Crystal record: InGaAl2As3Sb (P1)

InGaAl2As3Sb was derived from Ga2Al2As3Sb (C2; itself made from GaAs by substitution) by making a 1 + 1 superlattice of Ga and In (100) planes ({001} on the underlying tetragonal axes).

How was it computed?
Structure relaxed by PBEsol in the program VASP. Also run on that structure: G0W0@PBE (VASP). Relaxed separately: the machine-learned potential PET-MAD-S 1.6.

Computing times, on virtual CPUs of a shared server
Method | k-points | One run
PBEsol (VASP) | 5×5×5 | not given
r2SCAN (VASP) | 5×5×5 | not given
HSE06@PBE (GPAW) | 3×3×3 | 2.4 min on 2 CPUs
G0W0@PBE (VASP) | 2×2×2 | not given
PET-MAD-S 1.6 | n/a | under 1 s on 1 CPU
One run is the wall time to compute the 8-atom cell from scratch, at fixed geometry with those k-points, plus any analysis of its bands, orbitals and charges, which differs between methods.

The G0W0@PBE gap is rough, as its k-mesh is coarse.

What does the calculation predict?
Method | Band gap (eV) | Formation energy (eV/atom) | Volume per atom (Å³) | Bulk modulus (GPa)
PBEsol | 0.56 | −0.262 | 25.52 | n/a
G0W0@PBE | 1.23 | n/a | n/a | n/a
PET-MAD-S 1.6 | n/a | −0.419 | 25.66 | 60

In PBEsol the gap is direct; the valence edge is mainly As p and Sb p. The tight-binding model GFN1-xTB has no result, as it failed a test of convergence.

What is known of its stability?
At 0 K, PET-MAD-S 1.6 finds no imaginary vibration in a supercell of 64 atoms.

Where are the atoms?
{"space_group": "P1 (No. 1)", "abc_angstrom": [5.891, 5.891, 7.189], "angles": [113.92, 113.97, 90.12], "sites": [["Al", "1a", 0.9818, 0.6064, 0.7385], ["Al", "1a", 0.2435, 0.3934, 0.2606], ["In", "1a", 0.509, 0.1335, 0.7432], ["Ga", "1a", 0.7654, 0.8675, 0.2565], ["As", "1a", 0.8933, 0.5177, 0.0108], ["As", "1a", 0.6319, 0.7342, 0.4905], ["As", "1a", 0.1076, 0.2549, 0.4905], ["Sb", "1a", 0.3675, 0.9923, 0.0093]]}